Monoclinic YIn3Ga3AlN8 from first principles

YIn3Ga3AlN8 was modelled from In4Ga3AlN8 (Pm; itself made from GaN by substitution) by replacing 25% of the In by Y in an ordered pattern.

The geometry is from PBE (VASP, 520 eV cutoff) under symmetry constraints. Single-point runs followed with the hybrid HSE06 (VASP). Values from the machine-learned potential PET-MAD-S 1.6+D3(BJ) follow a separate relaxation.

Computing times, on virtual CPUs of a shared server
Method | k-points | One run
PBE (VASP) | 5×8×2 | 5.5 min on 2 CPUs
HSE06 (VASP) | 3×4×1 | 9.5 min on 6 CPUs
PET-MAD-S 1.6+D3(BJ) | n/a | under 1 s on 1 CPU
One run is the wall time to compute the 16-atom cell from scratch, at fixed geometry with those k-points, plus any analysis of its bands, orbitals and charges, which differs between methods.

The crystal is monoclinic (Pm). Its primitive cell in POSCAR format:
YIn3Ga3AlN8
1.0
-0.009 0 -5.9379
0 -3.4088 0
-11.0537 0 -0.0103
N Al Ga Y In
8 1 3 1 3
Direct
0.1872 0.5 0.4463
0.3567 0 0.1714
0.1755 0.5 0.9585
0.3388 0 0.6783
0.6424 0 0.4224
0.8069 0.5 0.1861
0.6595 0 0.9531
0.8365 0.5 0.6875
0.3403 0 0.0032
0.3364 0 0.4996
0.6562 0 0.2407
0.8238 0.5 0.0075
0.1718 0.5 0.2423
0.1717 0.5 0.7543
0.829 0.5 0.4924
0.6674 0 0.7562

At 0 K, PET-MAD-S 1.6+D3(BJ) finds no imaginary vibration in a supercell of 32 atoms. Its PBE energy of mixing from In4Ga3AlN8 and Y4Ga3AlN8 in the Pm structure is +7 meV/atom.

Property | Method and value
Band gap (eV) | PBE gives 0.62, HSE06 gives 1.67
Formation energy (eV/atom) | PBE gives −0.410, PET-MAD-S 1.6+D3(BJ) gives −0.668
Volume per atom (Å³) | PBE gives 13.98, PET-MAD-S 1.6+D3(BJ) gives 13.44
Bulk modulus (GPa) | PET-MAD-S 1.6+D3(BJ) gives 158

In PBE the gap is direct; the valence edge is mainly N p.